Computed properties of MoRhNi2 (P3m1)

MoRhNi2 was built from MoRhCo2 (P3m1; itself made from RhCo3 by substitution) by replacing Co by Ni.

How was it computed?
The geometry is from PBEsol (VASP, 450 eV cutoff) under symmetry constraints. Values from the machine-learned potential SevenNet-0 follow a separate relaxation.

Computing times, on virtual CPUs of a shared server
Method | k-points | One run
PBEsol (VASP) | 15×15×4 | 1.8 min on 1 CPU
MS2 (VASP) | 15×15×4 | 7.2 min on 1 CPU
SevenNet-0 | n/a | under 1 s on 1 CPU
One run is the wall time to compute the 4-atom cell from scratch, at fixed geometry with those k-points, plus any analysis of its bands, orbitals and charges, which differs between methods.

The properties listed below are for a state with no moment on Ni. The plasma energy is the unscreened one, from the bands' slopes on the Fermi surface, which was sampled on a fine grid of its own, and not on the k-mesh. It is not the plasmon's energy, which is shifted by transitions between bands. Among metals that have been measured, Drude fits to optical data mostly come within 10% of such values for simple and noble metals. They are up to about 40% lower for transition metals and their compounds, and lower still for strongly correlated ones. The mean over directions is a root mean square. The product ρλ of resistivity and mean free path follows from the Fermi surface alone, which was sampled on a fine grid of its own, and not on the k-mesh. It assumes one mean free path λ for all electrons, and gives neither ρ nor λ by itself. The smaller it is, the less resistivity a thin film's or wire's surfaces add. As a guide to real films it is rough: among metals that have been measured, fits to resistivity against thickness match it for some, and are larger for most, at times tenfold. The mean over directions is a harmonic one, and can be far from the value in any one direction: here the values in the basal plane and along c differ by a factor of up to 1.9.

Where are the atoms?
data_MoRhNi2
_symmetry_space_group_name_H-M 'P3m1'
_symmetry_Int_Tables_number 156
_cell_length_a 2.666
_cell_length_b 2.666
_cell_length_c 8.2
_cell_angle_alpha 90
_cell_angle_beta 90
_cell_angle_gamma 120
loop_
_atom_site_label
_atom_site_fract_x
_atom_site_fract_y
_atom_site_fract_z
Ni1 0.6667 0.3333 0.9933
Ni2 0.3333 0.6667 0.7587
Mo1 0.3333 0.6667 0.243
Rh1 0.6667 0.3333 0.5049

What does the calculation predict?
Method | Formation energy (eV/atom) | Volume per atom (Å³) | Drude plasma energy (mean over directions), in eV | Resistivity times mean free path, ρλ (mean over directions), in 10⁻¹⁶ Ω m²
PBEsol | 0.046 | 12.62 | 5.03 | 7.07
SevenNet-0 | 0.043 | 13.18 | n/a | n/a

It has no band gap in PBEsol, and the states at the Fermi level are mainly Ni d.

What is known of its stability?
At 0 K, SevenNet-0 finds no imaginary vibration in a supercell of 64 atoms. In PBEsol it is unstable against its elements.